Relaxed structures from a DFT study of K on Zr's site in ZrSiO4 (I41/amd)

They can include metastable forms and reference structures, such as a clean host or a free molecule. Learned potentials proposed many of the starting structures, and made any amorphous part.

A periodic cell (KO64Si16Zr15, charge -3), relaxed in r2SCAN:
96
Lattice="6.6226 -6.6226 5.988 6.6226 6.6226 5.988 -6.6226 -6.6226 5.988" pbc="T T T"
O -1.239 -1.667 2.699
O 1.238 -1.657 2.697
Si 0 -1.66 3.742
Zr 3.318 1.662 3.743
O 3.296 -2.874 4.149
O 3.292 -0.436 4.145
O 0.007 -2.897 4.788
O -0.002 -0.42 4.785
Zr 0.001 -4.965 5.245
Si 3.229 -1.654 5.229
O -4.516 -4.979 5.65
O -2.088 -4.957 5.678
O 2.089 -4.96 5.677
O 4.517 -4.974 5.652
O 2.086 1.647 5.678
O 4.515 1.662 5.651
O 1.956 -1.656 6.224
O 4.329 -1.648 6.364
Si -3.316 -4.963 6.737
Si 3.316 -4.963 6.737
K 6.625 -1.66 6.736
Si 3.314 1.651 6.736
Zr 6.623 4.964 6.721
Zr 0.001 -1.655 6.753
O 6.631 -3.958 7.108
O 6.614 0.637 7.11
O 0.001 -6.183 7.181
O 0.002 -3.756 7.15
O 6.627 3.006 7.248
O 6.616 -6.328 7.254
O -3.32 -6.19 7.796
O 3.319 -6.191 7.795
O -3.311 -3.76 7.819
O 3.305 -3.762 7.821
O 3.304 0.451 7.822
O 3.32 2.879 7.795
Zr -3.314 -8.281 8.222
Zr 3.315 -8.28 8.228
Si 6.623 -5.053 8.247
Si 0 -4.957 8.243
Zr 3.373 -1.655 8.207
Si 6.622 1.735 8.246
O -1.23 -8.281 8.604
O 1.23 -8.278 8.603
O -1.228 -1.658 8.663
O 1.228 -1.658 8.665
O 5.288 -1.66 8.896
O 7.957 -1.658 8.898
O 5.403 -4.982 9.326
O 7.842 -4.988 9.328
O -1.242 -4.916 9.275
O 1.241 -4.918 9.278
O 5.401 1.675 9.327
O 7.844 1.667 9.325
Si 0 -8.279 9.692
Zr 3.306 -4.959 9.732
Si 0 -1.657 9.73
Zr 3.303 1.648 9.729
Zr 9.941 1.65 9.728
Si 6.622 -1.657 9.769
O 3.318 -9.5 10.139
O 3.337 -7.058 10.132
O 3.259 -2.897 10.185
O 9.985 -2.897 10.184
O 3.263 -0.417 10.183
O 9.985 -0.416 10.185
O 0.001 -9.614 10.564
O -0.003 -6.944 10.563
O -0.002 -2.886 10.797
O -0.001 -0.43 10.798
O 6.622 -2.886 10.858
O 6.62 -0.428 10.858
Zr 0 -11.53 11.249
Si 3.395 -8.277 11.215
Zr 6.62 -4.972 11.239
Si 3.299 -1.656 11.219
Si 9.945 -1.657 11.219
Zr -0.001 -5.032 11.253
O 2.105 -4.967 11.641
O 4.534 -4.976 11.665
O 4.671 -8.293 12.207
O 2.096 -1.653 12.31
O 4.526 -1.654 12.279
O 8.718 -1.656 12.279
O 11.146 -1.657 12.312
O 2.299 -8.254 12.353
Si 3.307 -4.972 12.725
Zr 6.62 -1.658 12.726
O 6.621 -6.183 13.138
O 6.623 -3.753 13.17
O 3.324 -6.171 13.813
O 3.299 -3.743 13.782
Zr 3.249 -8.275 14.198
Si 6.622 -4.98 14.23
O 5.382 -5.018 15.266
O 7.863 -5.019 15.264

A periodic cell (KO64Si16Zr15, charge -1), relaxed in r2SCAN:
96
Lattice="6.6226 -6.6226 5.988 6.6226 6.6226 5.988 -6.6226 -6.6226 5.988" pbc="T T T"
O -1.2 -1.753 2.634
O 1.248 -1.692 2.755
Si -0.033 -1.687 3.75
Zr 3.311 1.64 3.767
O 3.313 -2.853 4.158
O 3.24 -0.428 4.16
O -0.156 -2.89 4.838
O -0.156 -0.455 4.802
Zr -0.011 -4.98 5.243
Si 3.143 -1.644 5.244
O -4.505 -4.976 5.651
O -2.087 -4.944 5.683
O 2.078 -4.883 5.661
O 4.519 -4.939 5.652
O 2.091 1.645 5.688
O 4.532 1.633 5.662
O 1.828 -1.689 6.176
O 4.226 -1.579 6.389
Si -3.313 -4.941 6.746
Si 3.306 -4.92 6.723
Zr -0.098 -1.669 6.729
Si 3.322 1.642 6.746
Zr 6.672 4.949 6.742
K 6.468 -1.754 6.794
O 6.732 -4.002 7.107
O 6.642 0.601 7.066
O 0.057 -6.188 7.164
O -0.089 -3.754 7.204
O 6.649 2.95 7.192
O 6.595 -6.356 7.276
O 3.301 -6.169 7.741
O -3.293 -6.163 7.822
O -3.352 -3.723 7.828
O 3.299 -3.729 7.827
O 3.28 0.454 7.847
O 3.353 2.879 7.789
Zr 3.391 -8.267 8.139
Si 6.623 1.69 8.23
Zr -3.285 -8.26 8.274
Si 6.646 -5.074 8.261
Si 0.01 -4.989 8.255
Zr 3.348 -1.626 8.262
O 1.306 -8.395 8.538
O 1.211 -1.66 8.631
O -1.232 -1.648 8.675
O -1.136 -8.119 8.76
O 7.946 -1.673 8.826
O 5.278 -1.661 8.935
O 1.245 -4.94 9.3
O 5.42 -4.928 9.321
O 5.399 1.639 9.306
O 7.833 1.689 9.321
O -1.179 -5.097 9.366
O 7.848 -5.05 9.362
Si 0.16 -8.447 9.668
Zr 3.336 -4.9 9.708
Si 0.023 -1.657 9.723
Zr 3.296 1.653 9.732
Zr 9.938 1.686 9.734
Si 6.635 -1.667 9.769
O 3.542 -7 9.972
O 3.27 -9.466 10.115
O 3.265 -2.867 10.219
O 10.026 -2.888 10.186
O 3.268 -0.405 10.22
O 9.993 -0.414 10.188
O 0.016 -9.693 10.598
O 0.732 -7.182 10.72
O 0.018 -2.888 10.789
O 0.033 -0.461 10.815
O 6.67 -0.435 10.848
O 6.67 -2.889 10.863
Si 3.281 -8.156 11.037
Zr 6.614 -4.977 11.248
Si 9.983 -1.651 11.227
Zr 0.008 -11.617 11.27
Zr 0.04 -4.919 11.292
Si 3.336 -1.636 11.267
O 1.772 -7.734 11.646
O 2.125 -4.919 11.634
O 4.538 -4.981 11.671
O 8.753 -1.657 12.26
O 11.199 -1.654 12.284
O 4.566 -1.641 12.338
O 4.195 -8.253 12.35
O 2.135 -1.646 12.366
Si 3.316 -4.96 12.736
Zr 6.665 -1.661 12.711
O 6.588 -6.207 13.127
O 6.588 -3.758 13.195
O 3.233 -6.186 13.804
O 3.349 -3.738 13.81
Si 6.607 -5.01 14.233
Zr 3.285 -8.256 14.35
O 5.37 -5.074 15.271
O 7.852 -5.048 15.265

A periodic cell (KO64Si16Zr15, charge +1, atomic moments summing to 1.8 μB), relaxed in r2SCAN:
96
Lattice="6.6226 -6.6226 5.988 6.6226 6.6226 5.988 -6.6226 -6.6226 5.988" pbc="T T T"
O -1.18 -1.727 2.616
O 1.252 -1.683 2.741
Si -0.02 -1.678 3.749
Zr 3.321 1.649 3.763
O 3.32 -2.852 4.168
O 3.235 -0.421 4.158
O -0.143 -2.889 4.827
O -0.153 -0.448 4.798
Si 3.132 -1.635 5.23
Zr -0.007 -4.985 5.258
O -4.527 -4.983 5.657
O -2.097 -4.934 5.676
O 2.09 -4.883 5.656
O 4.543 -4.925 5.658
O 4.546 1.63 5.668
O 2.099 1.657 5.693
O 1.835 -1.693 6.186
O 4.221 -1.543 6.387
Si -3.319 -4.939 6.746
Si 3.315 -4.914 6.719
Zr -0.129 -1.672 6.724
Si 3.33 1.65 6.746
Zr 6.675 4.925 6.744
K 6.455 -1.79 6.811
O 6.804 -4.032 7.113
O 6.641 0.577 7.075
O 0.057 -6.188 7.163
O -0.087 -3.751 7.196
O 6.643 2.919 7.191
O 6.605 -6.313 7.262
O 3.313 -6.156 7.746
O -3.295 -6.16 7.82
O -3.367 -3.719 7.825
O 3.314 -3.714 7.819
O 3.279 0.447 7.838
O 3.368 2.879 7.798
Zr 3.378 -8.26 8.14
Si 0.01 -4.987 8.247
Si 6.623 1.675 8.247
Zr -3.271 -8.254 8.265
Si 6.655 -5.084 8.312
Zr 3.299 -1.629 8.288
O 1.306 -8.392 8.541
O 1.2 -1.669 8.633
O -1.238 -1.656 8.672
O -1.137 -8.127 8.768
O 7.927 -1.679 8.821
O 5.271 -1.662 8.941
O 1.245 -4.933 9.297
O 5.413 -4.904 9.32
O 5.397 1.627 9.31
O 7.835 1.68 9.325
O -1.174 -5.093 9.364
O 7.857 -5.057 9.387
Si 0.162 -8.449 9.67
Zr 3.325 -4.912 9.708
Si 0.009 -1.671 9.721
Zr 3.306 1.67 9.738
Zr 9.934 1.678 9.729
Si 6.634 -1.665 9.785
O 3.54 -6.999 9.973
O 3.268 -9.462 10.116
O 3.273 -2.859 10.215
O 10.022 -2.884 10.184
O 3.26 -0.4 10.217
O 9.992 -0.413 10.184
O 0.031 -9.7 10.604
O 0.716 -7.19 10.736
O 0.014 -2.894 10.797
O 0.028 -0.474 10.816
O 6.661 -2.891 10.864
O 6.668 -0.431 10.851
Si 3.274 -8.153 11.041
Zr -0.001 -11.643 11.179
Si 9.983 -1.648 11.228
Zr 6.618 -4.974 11.264
Zr 0.038 -4.928 11.254
Si 3.337 -1.628 11.273
O 2.115 -4.912 11.64
O 1.76 -7.733 11.655
O 4.533 -4.978 11.666
O 8.754 -1.653 12.263
O 4.568 -1.634 12.336
O 11.203 -1.648 12.285
O 4.196 -8.25 12.35
O 2.128 -1.648 12.358
Si 3.314 -4.956 12.739
Zr 6.666 -1.657 12.718
O 6.59 -6.215 13.123
O 6.588 -3.758 13.192
O 3.23 -6.185 13.803
O 3.351 -3.735 13.815
Si 6.606 -5.013 14.218
Zr 3.286 -8.254 14.347
O 5.375 -5.082 15.266
O 7.855 -5.059 15.253

A periodic cell (KO64Si16Zr15, charge -2, atomic moments summing to 0.9 μB), relaxed in r2SCAN:
96
Lattice="6.6226 -6.6226 5.988 6.6226 6.6226 5.988 -6.6226 -6.6226 5.988" pbc="T T T"
O -1.232 -1.663 2.689
O 1.231 -1.657 2.689
Si 0 -1.658 3.742
Zr 3.317 1.661 3.744
O 3.294 -2.874 4.143
O 3.293 -0.437 4.142
O 0.004 -2.889 4.796
O -0.002 -0.426 4.795
Si 3.233 -1.655 5.217
Zr 0 -4.97 5.255
O -4.521 -4.976 5.651
O -2.09 -4.955 5.677
O 2.091 -4.956 5.676
O 4.522 -4.973 5.651
O 2.089 1.643 5.677
O 4.521 1.661 5.652
O 1.975 -1.656 6.235
O 4.331 -1.653 6.361
Si -3.318 -4.961 6.737
Si 3.318 -4.961 6.736
Zr -0.001 -1.655 6.749
K 6.623 -1.661 6.736
Si 3.317 1.648 6.736
Zr 6.623 4.964 6.726
O 6.628 -3.949 7.112
O 6.617 0.631 7.113
O 6.62 -6.304 7.24
O 0 -6.182 7.18
O 0.002 -3.749 7.154
O 6.626 2.986 7.237
O -3.322 -6.188 7.797
O 3.323 -6.188 7.796
O -3.309 -3.757 7.821
O 3.305 -3.758 7.822
O 3.305 0.446 7.822
O 3.323 2.875 7.797
Zr -3.311 -8.28 8.213
Zr 3.31 -8.28 8.219
Si 0 -4.957 8.239
Zr 3.361 -1.656 8.227
Si 6.623 -5.046 8.259
Si 6.622 1.729 8.258
O -1.23 -8.279 8.604
O 1.229 -8.277 8.603
O -1.227 -1.657 8.662
O 1.226 -1.657 8.663
O 5.298 -1.659 8.883
O 7.948 -1.657 8.885
O 5.403 -4.983 9.331
O 7.842 -4.988 9.333
O -1.237 -4.92 9.281
O 1.237 -4.922 9.282
O 5.402 1.673 9.331
O 7.843 1.668 9.33
Si 0 -8.28 9.685
Zr 3.308 -4.962 9.733
Si 0 -1.657 9.73
Zr 9.94 1.65 9.729
Zr 3.304 1.65 9.731
Si 6.622 -1.658 9.775
O 3.323 -9.499 10.132
O 3.334 -7.059 10.129
O 3.262 -2.892 10.179
O 9.982 -2.892 10.179
O 3.265 -0.421 10.179
O 9.982 -0.421 10.18
O 0.001 -9.604 10.577
O -0.001 -6.955 10.577
O -0.001 -2.883 10.799
O -0.001 -0.432 10.799
O 6.623 -2.887 10.856
O 6.621 -0.428 10.856
Zr 0.001 -11.542 11.232
Si 3.39 -8.278 11.203
Zr -0.001 -5.018 11.233
Zr 6.62 -4.968 11.247
Si 3.3 -1.656 11.222
Si 9.945 -1.657 11.222
O 2.1 -4.965 11.641
O 4.532 -4.978 11.665
O 4.648 -8.287 12.221
O 2.293 -8.266 12.349
O 2.091 -1.655 12.306
O 4.526 -1.656 12.28
O 8.72 -1.656 12.281
O 11.152 -1.657 12.308
Si 3.305 -4.974 12.725
Zr 6.621 -1.658 12.723
O 6.622 -6.187 13.142
O 6.623 -3.753 13.169
O 3.32 -6.176 13.811
O 3.297 -3.746 13.784
Zr 3.262 -8.276 14.215
Si 6.622 -4.98 14.227
O 5.387 -5.014 15.271
O 7.858 -5.016 15.27

A periodic cell (KO64Si16Zr15, atomic moments summing to 0.9 μB), relaxed in r2SCAN:
96
Lattice="6.6226 -6.6226 5.988 6.6226 6.6226 5.988 -6.6226 -6.6226 5.988" pbc="T T T"
O -1.186 -1.734 2.62
O 1.249 -1.685 2.744
Si -0.024 -1.681 3.75
Zr 3.316 1.642 3.766
O 3.318 -2.852 4.161
O 3.238 -0.426 4.159
O -0.155 -2.891 4.828
O -0.157 -0.449 4.798
Si 3.141 -1.641 5.241
Zr -0.009 -4.983 5.253
O -4.522 -4.976 5.657
O -2.096 -4.94 5.679
O 2.084 -4.883 5.66
O 4.533 -4.931 5.657
O 4.541 1.628 5.666
O 2.096 1.651 5.691
O 1.827 -1.694 6.174
O 4.226 -1.557 6.389
Si -3.319 -4.94 6.748
Si 3.311 -4.916 6.722
Zr -0.108 -1.671 6.727
Si 3.327 1.644 6.747
Zr 6.677 4.933 6.744
K 6.464 -1.772 6.805
O 6.769 -4.018 7.111
O 6.653 0.588 7.072
O 0.056 -6.19 7.163
O -0.091 -3.754 7.198
O 6.646 2.929 7.194
O 6.595 -6.326 7.265
O 3.308 -6.163 7.742
O -3.297 -6.162 7.822
O -3.361 -3.721 7.827
O 3.307 -3.722 7.825
O 3.277 0.456 7.849
O 3.365 2.881 7.792
Zr 3.381 -8.262 8.137
Si 0.007 -4.989 8.249
Si 6.622 1.678 8.243
Zr -3.276 -8.258 8.272
Si 6.647 -5.078 8.294
Zr 3.332 -1.625 8.265
O 1.306 -8.397 8.54
O 1.208 -1.666 8.631
O -1.234 -1.653 8.674
O -1.136 -8.123 8.763
O 7.942 -1.676 8.824
O 5.276 -1.663 8.94
O 1.242 -4.937 9.297
O 5.414 -4.914 9.322
O 5.396 1.628 9.309
O 7.831 1.684 9.328
O -1.177 -5.096 9.364
O 7.85 -5.053 9.376
Si 0.161 -8.449 9.668
Zr 3.327 -4.902 9.71
Si 0.018 -1.666 9.72
Zr 3.3 1.661 9.733
Zr 9.933 1.687 9.731
Si 6.638 -1.667 9.774
O 3.543 -6.999 9.971
O 3.274 -9.463 10.114
O 3.262 -2.864 10.217
O 10.029 -2.887 10.188
O 3.263 -0.403 10.221
O 9.997 -0.411 10.189
O 0.021 -9.694 10.605
O 0.724 -7.187 10.728
O 0.018 -2.891 10.795
O 0.035 -0.469 10.815
O 6.669 -0.435 10.849
O 6.669 -2.89 10.864
Si 3.281 -8.154 11.039
Zr -0.001 -11.63 11.208
Si 9.985 -1.649 11.228
Zr 6.616 -4.972 11.262
Zr 0.035 -4.926 11.267
Si 3.336 -1.635 11.27
O 1.768 -7.735 11.647
O 2.115 -4.918 11.637
O 4.532 -4.979 11.668
O 8.756 -1.654 12.262
O 4.566 -1.639 12.337
O 11.205 -1.649 12.284
O 4.196 -8.25 12.35
O 2.13 -1.645 12.363
Si 3.312 -4.959 12.736
Zr 6.664 -1.66 12.713
O 6.588 -6.212 13.125
O 6.587 -3.757 13.193
O 3.231 -6.184 13.805
O 3.347 -3.737 13.811
Si 6.605 -5.012 14.223
Zr 3.284 -8.253 14.35
O 5.374 -5.078 15.269
O 7.85 -5.051 15.261

A periodic cell (KO64Si16Zr15, charge +3), relaxed in r2SCAN:
96
Lattice="6.6226 -6.6226 5.988 6.6226 6.6226 5.988 -6.6226 -6.6226 5.988" pbc="T T T"
O -0.011 -0.325 2.279
O -1.155 -2.331 2.681
O 1.158 -2.319 2.686
Si -0.003 -1.501 3.631
Zr 3.293 1.694 3.751
O 3.177 -0.439 4.102
O 3.398 -2.853 4.167
O -0.009 -2.765 4.822
O -0.011 -0.375 4.795
Si 3.274 -1.621 5.216
Zr -0.001 -4.9 5.319
O -4.525 -4.982 5.58
O 4.525 -4.979 5.58
O 4.572 1.612 5.645
O -2.103 -4.918 5.718
O 2.1 -4.926 5.716
O 2.124 1.683 5.677
O 2.048 -1.679 6.276
O 4.433 -1.497 6.329
Si -3.372 -4.939 6.732
Si 3.37 -4.945 6.729
Zr -0.007 -1.594 6.688
Si 3.356 1.663 6.73
Zr 6.625 4.832 6.669
O 6.628 -4.823 6.979
O 6.628 2.741 7.037
K 6.602 -2.452 7.07
O -0.002 -6.136 7.205
O 0 -3.675 7.165
O -3.401 -6.159 7.81
O 3.405 -6.164 7.806
O -3.433 -3.701 7.79
O 3.418 -3.709 7.791
O 3.353 0.472 7.831
O 3.332 2.897 7.783
Zr -3.305 -8.288 8.226
Zr 3.306 -8.291 8.216
Si 0 -4.893 8.224
Zr 3.327 -1.601 8.242
Si 6.623 -5.346 8.451
O -1.234 -8.241 8.636
O 1.234 -8.24 8.636
O -1.23 -1.553 8.645
O 1.223 -1.551 8.644
Si 6.618 2.762 8.67
O 5.297 -1.474 8.913
O 7.941 -1.483 8.906
O -1.232 -4.884 9.277
O 1.234 -4.885 9.275
O 5.405 -4.868 9.388
O 7.843 -4.881 9.391
O 5.437 1.86 9.384
O 7.803 1.863 9.383
Si -0.001 -8.419 9.642
Zr 3.334 -4.921 9.736
Si -0.002 -1.572 9.691
Zr 3.348 1.695 9.723
Zr 9.895 1.695 9.725
Si 6.621 -1.501 9.813
O 3.214 -9.473 10.148
O 3.45 -7.059 10.082
O 3.243 -2.845 10.175
O 10.006 -2.849 10.179
O 3.268 -0.384 10.192
O 9.977 -0.389 10.191
O -0.003 -6.949 10.554
O 0.005 -9.596 10.661
O 0 -2.827 10.734
O 6.623 -2.762 10.856
O -0.003 -0.448 10.883
O 6.624 -0.321 10.914
Zr 0 -11.61 10.988
Zr 0.005 -4.827 11.123
Si 3.338 -8.239 11.191
Si 3.292 -1.625 11.238
Si 9.955 -1.627 11.24
Zr 6.625 -4.846 11.263
O 2.068 -4.99 11.622
O 4.508 -4.939 11.667
O 0.098 -6.965 11.909
O 4.542 -8.312 12.27
O 2.169 -8.103 12.304
O 2.067 -1.619 12.328
O 4.509 -1.62 12.309
O 8.736 -1.621 12.309
O 11.181 -1.623 12.327
Si 3.275 -4.954 12.718
Zr 6.623 -1.577 12.712
O 6.62 -6.133 13.062
O 6.627 -3.679 13.154
O 3.265 -6.145 13.82
O 3.294 -3.721 13.772
Si 6.623 -4.949 14.15
Zr 3.288 -8.219 14.242
O 5.379 -5.006 15.185
O 7.866 -5.01 15.185

A periodic cell (KO64Si16Zr15, charge +1), relaxed in r2SCAN:
96
Lattice="6.6226 -6.6226 5.988 6.6226 6.6226 5.988 -6.6226 -6.6226 5.988" pbc="T T T"
O -0.002 -0.318 2.285
O -1.155 -2.323 2.677
O 1.155 -2.321 2.676
Si 0 -1.506 3.629
Zr 3.288 1.702 3.741
O 3.398 -2.846 4.147
O 3.177 -0.434 4.096
O -0.001 -2.767 4.817
O -0.001 -0.377 4.795
Si 3.281 -1.623 5.207
Zr -0.001 -4.91 5.303
O -4.523 -4.937 5.575
O 4.521 -4.935 5.574
O 4.561 1.625 5.64
O -2.1 -4.93 5.715
O 2.097 -4.934 5.714
O 2.119 1.675 5.682
O 2.058 -1.686 6.27
O 4.43 -1.5 6.325
Si -3.372 -4.93 6.724
Si 3.37 -4.932 6.724
Zr 0.001 -1.602 6.691
Si 3.351 1.662 6.736
Zr 6.623 4.831 6.677
O 6.621 -4.819 6.992
O 6.623 2.74 7.036
K 6.626 -2.441 7.051
O -0.004 -6.138 7.197
O 0.003 -3.678 7.16
O -3.418 -6.158 7.8
O 3.42 -6.161 7.799
O -3.407 -3.709 7.806
O 3.4 -3.712 7.806
O 3.353 0.478 7.84
O 3.325 2.903 7.777
Zr -3.311 -8.291 8.223
Zr 3.311 -8.291 8.219
Si -0.001 -4.893 8.217
Zr 3.362 -1.597 8.251
Si 6.622 -5.338 8.457
O -1.232 -8.231 8.627
O 1.233 -8.222 8.631
O -1.228 -1.556 8.646
O 1.228 -1.554 8.646
Si 6.621 2.753 8.675
O 5.303 -1.547 8.902
O 7.945 -1.546 8.905
O -1.232 -4.885 9.271
O 1.229 -4.893 9.273
O 5.407 -4.869 9.403
O 7.837 -4.87 9.402
O 5.435 1.853 9.379
O 7.808 1.853 9.378
Si 0 -8.396 9.642
Zr 3.334 -4.921 9.727
Si 0 -1.567 9.691
Zr 3.348 1.684 9.735
Zr 9.896 1.685 9.737
Si 6.623 -1.535 9.801
O 3.222 -9.467 10.135
O 3.456 -7.058 10.08
O 3.236 -2.854 10.193
O 10.01 -2.855 10.194
O 3.261 -0.388 10.188
O 9.988 -0.39 10.188
O 0.004 -9.58 10.647
O -0.015 -6.939 10.553
O 0.002 -2.823 10.736
O 6.623 -2.773 10.878
O -0.002 -0.44 10.884
O 6.621 -0.339 10.897
Zr -0.001 -11.591 11.003
Zr -0.001 -4.837 11.118
Si 3.345 -8.244 11.194
Si 3.287 -1.616 11.235
Si 9.96 -1.617 11.236
Zr 6.623 -4.851 11.274
O 2.062 -4.998 11.625
O 4.503 -4.946 11.671
O 0.009 -6.93 11.931
O 4.563 -8.314 12.261
O 2.195 -8.108 12.309
O 2.063 -1.615 12.329
O 4.501 -1.615 12.311
O 8.743 -1.613 12.31
O 11.184 -1.617 12.33
Si 3.27 -4.961 12.723
Zr 6.623 -1.578 12.705
O 6.62 -6.134 13.07
O 6.626 -3.68 13.164
O 3.27 -6.142 13.83
O 3.293 -3.719 13.764
Zr 3.262 -8.219 14.242
Si 6.623 -4.95 14.162
O 5.382 -5.001 15.195
O 7.862 -5.004 15.196

A periodic cell (KO64Si16Zr15, charge -1), relaxed in HSE06:
96
Lattice="6.6226 -6.6226 5.988 6.6226 6.6226 5.988 -6.6226 -6.6226 5.988" pbc="T T T"
O -1.2 -1.745 2.635
O 1.243 -1.688 2.751
Si -0.035 -1.685 3.751
Zr 3.315 1.639 3.765
O 3.307 -2.852 4.152
O 3.249 -0.434 4.155
O -0.157 -2.887 4.839
O -0.158 -0.458 4.808
Si 3.138 -1.647 5.242
Zr -0.009 -4.977 5.251
O -4.499 -4.972 5.649
O 4.519 -4.934 5.646
O -2.087 -4.943 5.682
O 2.085 -4.888 5.657
O 2.1 1.639 5.684
O 4.529 1.629 5.657
O 1.816 -1.685 6.16
O 4.206 -1.584 6.398
Si -3.31 -4.94 6.749
Si 3.309 -4.919 6.722
Zr -0.095 -1.671 6.724
Si 3.326 1.639 6.748
Zr 6.67 4.957 6.743
K 6.459 -1.747 6.801
O 6.727 -4.007 7.105
O 6.642 0.621 7.059
O 0.054 -6.185 7.167
O -0.079 -3.757 7.196
O 6.647 2.957 7.191
O 6.6 -6.353 7.278
O 3.307 -6.162 7.743
O -3.29 -6.16 7.827
O -3.351 -3.729 7.837
O 3.304 -3.73 7.832
O 3.356 2.873 7.792
O 3.287 0.455 7.855
Zr 3.389 -8.267 8.136
Si 6.623 1.698 8.231
Zr -3.288 -8.261 8.274
Si 6.648 -5.071 8.265
Si 0.012 -4.985 8.257
Zr 3.354 -1.628 8.278
O 1.3 -8.407 8.527
O 1.214 -1.659 8.63
O -1.132 -8.144 8.746
O -1.222 -1.65 8.667
O 7.953 -1.668 8.838
O 5.281 -1.656 8.944
O 1.246 -4.935 9.304
O 5.424 -4.931 9.327
O 5.404 1.642 9.311
O 7.828 1.691 9.327
O -1.174 -5.082 9.37
O 7.847 -5.047 9.368
Si 0.159 -8.462 9.658
Zr 3.336 -4.903 9.704
Si 0.027 -1.653 9.72
Zr 3.298 1.655 9.734
Zr 9.939 1.685 9.736
Si 6.64 -1.665 9.777
O 3.524 -7.003 9.967
O 3.272 -9.461 10.104
O 3.27 -2.866 10.22
O 10.03 -2.885 10.185
O 3.271 -0.407 10.22
O 10.003 -0.419 10.184
O 0.019 -9.703 10.592
O 0.736 -7.208 10.713
O 0.02 -2.878 10.794
O 0.034 -0.459 10.814
O 6.668 -2.883 10.873
O 6.668 -0.437 10.86
Si 3.262 -8.157 11.033
Zr 6.614 -4.978 11.246
Si 9.985 -1.651 11.228
Zr 0.011 -11.616 11.27
Zr 0.042 -4.904 11.292
Si 3.336 -1.637 11.27
O 1.737 -7.75 11.598
O 2.128 -4.921 11.634
O 4.534 -4.983 11.67
O 8.76 -1.653 12.263
O 11.196 -1.654 12.29
O 4.559 -1.642 12.346
O 4.16 -8.25 12.353
O 2.138 -1.646 12.37
Si 3.316 -4.964 12.739
Zr 6.662 -1.66 12.713
O 6.59 -6.205 13.123
O 6.593 -3.768 13.183
O 3.235 -6.181 13.815
O 3.346 -3.744 13.815
Si 6.609 -5.011 14.231
Zr 3.292 -8.259 14.36
O 5.373 -5.069 15.269
O 7.853 -5.048 15.265

A periodic cell (KO64Si16Zr15, charge -3), relaxed in HSE06:
96
Lattice="6.6226 -6.6226 5.988 6.6226 6.6226 5.988 -6.6226 -6.6226 5.988" pbc="T T T"
O -1.236 -1.664 2.696
O 1.235 -1.657 2.694
Si 0 -1.658 3.743
Zr 3.317 1.662 3.743
O 3.291 -2.872 4.144
O 3.289 -0.44 4.143
O 0.005 -2.893 4.79
O -0.002 -0.422 4.789
Zr 0 -4.963 5.247
Si 3.22 -1.655 5.229
O -4.513 -4.976 5.646
O 4.513 -4.972 5.647
O 4.512 1.66 5.646
O -2.092 -4.958 5.674
O 2.092 -4.96 5.672
O 2.091 1.646 5.674
O 1.951 -1.657 6.229
O 4.311 -1.652 6.371
Si -3.316 -4.963 6.736
Si 3.315 -4.964 6.737
K 6.624 -1.66 6.737
Si 3.315 1.651 6.736
Zr 6.623 4.964 6.718
Zr 0 -1.658 6.755
O 6.628 -3.971 7.1
O 0.002 -3.76 7.146
O 6.617 0.653 7.103
O 6.618 -6.332 7.248
O 0 -6.179 7.174
O 6.627 3.013 7.244
O -3.319 -6.186 7.8
O 3.319 -6.187 7.8
O -3.311 -3.765 7.824
O 3.306 -3.766 7.826
O 3.306 0.454 7.826
O 3.32 2.875 7.8
Zr -3.317 -8.279 8.224
Zr 3.316 -8.28 8.226
Si 6.622 -5.061 8.244
Si 0 -4.958 8.241
Zr 3.373 -1.655 8.218
Si 6.622 1.745 8.244
O -1.228 -8.28 8.596
O 1.226 -8.278 8.596
O -1.224 -1.657 8.66
O 1.224 -1.657 8.661
O 5.286 -1.659 8.904
O 7.96 -1.657 8.905
O 5.406 -4.985 9.329
O 7.838 -4.99 9.33
O -1.24 -4.919 9.276
O 1.239 -4.92 9.277
O 5.406 1.678 9.33
O 7.84 1.673 9.328
Si 0 -8.28 9.687
Zr 3.304 -4.961 9.732
Si 0 -1.657 9.731
Zr 3.304 1.648 9.73
Zr 9.941 1.649 9.729
Si 6.622 -1.657 9.774
O 3.324 -9.496 10.134
O 3.338 -7.063 10.13
O 3.262 -2.897 10.186
O 9.982 -2.896 10.185
O 3.264 -0.417 10.183
O 9.983 -0.417 10.184
O 0.001 -9.617 10.557
O -0.002 -6.943 10.556
O -0.001 -2.882 10.801
O -0.001 -0.433 10.801
O 6.623 -2.884 10.865
O 6.621 -0.43 10.864
Zr 0 -11.53 11.241
Si 3.403 -8.278 11.217
Zr 0 -5.031 11.245
Zr 6.622 -4.974 11.237
Si 3.301 -1.656 11.22
Si 9.944 -1.657 11.221
O 2.109 -4.967 11.636
O 4.531 -4.976 11.662
O 4.673 -8.289 12.213
O 2.102 -1.654 12.315
O 4.522 -1.656 12.287
O 8.723 -1.656 12.286
O 11.143 -1.657 12.316
O 2.313 -8.262 12.36
Si 3.307 -4.972 12.725
Zr 6.622 -1.657 12.725
O 6.621 -6.178 13.134
O 6.623 -3.757 13.163
O 3.321 -6.168 13.816
O 3.301 -3.747 13.787
Zr 3.25 -8.277 14.206
Si 6.622 -4.979 14.228
O 5.383 -5.015 15.265
O 7.862 -5.018 15.264
